Pt3Sn4 (C2/m)

The starting structure is a calculated one from the Alexandria database (agm002188995).

Structure relaxed by r2SCAN in our DFT code. Relaxed separately: PBEsol (our DFT code) and the machine-learned potential PET-OMat-S.

Computing times, on virtual CPUs of a shared AMD EPYC server
Method | k-points | One run
r2SCAN (our DFT code) | 10×10×7 | 2.3 min on 1 CPU
r2SCAN (VASP) | 10×10×7 | not given
PBEsol (our DFT code) | 10×10×7 | 90 s on 1 CPU
r2SCAN+SOC (our DFT code) | 10×10×7 | 81 s on 6 CPUs
MS-PBEl (VASP) | 10×10×7 | not given
HSE06 (our DFT code) | 10×10×7 | 59 s on 16 CPUs
HISS (our DFT code) | 10×10×7 | 58 s on 16 CPUs
PET-OMat-S | n/a | under 1 s on 1 CPU
One run is the wall time to compute the 7-atom cell from scratch, at fixed geometry with those k-points, plus any analysis of its bands, orbitals and charges, which differs between methods.

The density of states is a broadened average over interpolated bands, and can be 20% or more from the value at the Fermi level itself.

Property | r2SCAN | PBEsol | PET-OMat-S
Formation energy (eV/atom) | −0.472 | −0.505 | −0.482
Volume per atom (Å³) | 20.89 | 20.51 | 21.49
Bulk modulus (GPa) | n/a | 119 | 95
Density of states at E_F (states/eV per atom) | 0.30 | 0.32 | n/a
Shear modulus (GPa) | n/a | 38 | 29
Debye temperature from elasticity (K) | n/a | 217 | 190
Highest phonon at Γ (cm⁻¹) | n/a | 201 | 189

It has no band gap in r2SCAN, and the states at the Fermi level are mainly Sn p and Pt d. It has none in HSE06 or HISS either.

At 0 K, PBEsol finds no imaginary vibration at the zone centre, though PET-OMat-S finds a vibration that is very soft or unstable.

data_Pt3Sn4
_symmetry_space_group_name_H-M 'C2/m'
_symmetry_Int_Tables_number 12
_cell_length_a 12.705
_cell_length_b 4.217
_cell_length_c 5.653
_cell_angle_alpha 90
_cell_angle_beta 105
_cell_angle_gamma 90
loop_
_atom_site_label
_atom_site_fract_x
_atom_site_fract_y
_atom_site_fract_z
Sn1 0.172 0 0.8192
Sn2 0.5701 0 0.3237
Pt1 0 0 0
Pt2 0.2286 0 0.3197